Relaxed structures: LuAl2

In LuAl2, one Lu atom in 8 was replaced by Ca or Sr. All runs used one cell of 24 atoms, in which the atoms and the lattice relaxed.

Ca substituting for Lu in LuAl2 (Fd-3m), 1 in 8, relaxed in r2SCAN (VASP):
{"group": "P-43m", "cell": {"a": 7.737}, "sites": [["Al", "4e", 0.3759, 0.3759, 0.3759], ["Al", "12i", 0.1276, 0.1276, 0.3798], ["Ca", "1a", 0, 0, 0], ["Lu", "3c", 0, 0.5, 0.5], ["Lu", "4e", 0.2496, 0.2496, 0.7504]]}

Ca substituting for Lu in LuAl2 (Fd-3m), 1 in 8, relaxed in PBEsol (VASP):
{"group": "P-43m", "cell": {"a": 7.707}, "sites": [["Al", "4e", 0.3759, 0.3759, 0.3759], ["Al", "12i", 0.1275, 0.1275, 0.3795], ["Ca", "1a", 0, 0, 0], ["Lu", "3c", 0, 0.5, 0.5], ["Lu", "4e", 0.2497, 0.2497, 0.7503]]}

Sr substituting for Lu in LuAl2 (Fd-3m), 1 in 8, relaxed in r2SCAN (VASP):
{"group": "P-43m", "cell": {"a": 7.771}, "sites": [["Al", "4e", 0.3763, 0.3763, 0.3763], ["Al", "12i", 0.1293, 0.1293, 0.3826], ["Lu", "3c", 0, 0.5, 0.5], ["Lu", "4e", 0.251, 0.251, 0.749], ["Sr", "1a", 0, 0, 0]]}

Sr substituting for Lu in LuAl2 (Fd-3m), 1 in 8, relaxed in PBEsol (VASP):
{"group": "P-43m", "cell": {"a": 7.739}, "sites": [["Al", "4e", 0.3762, 0.3762, 0.3762], ["Al", "12i", 0.129, 0.129, 0.3821], ["Lu", "3c", 0, 0.5, 0.5], ["Lu", "4e", 0.2511, 0.2511, 0.7489], ["Sr", "1a", 0, 0, 0]]}
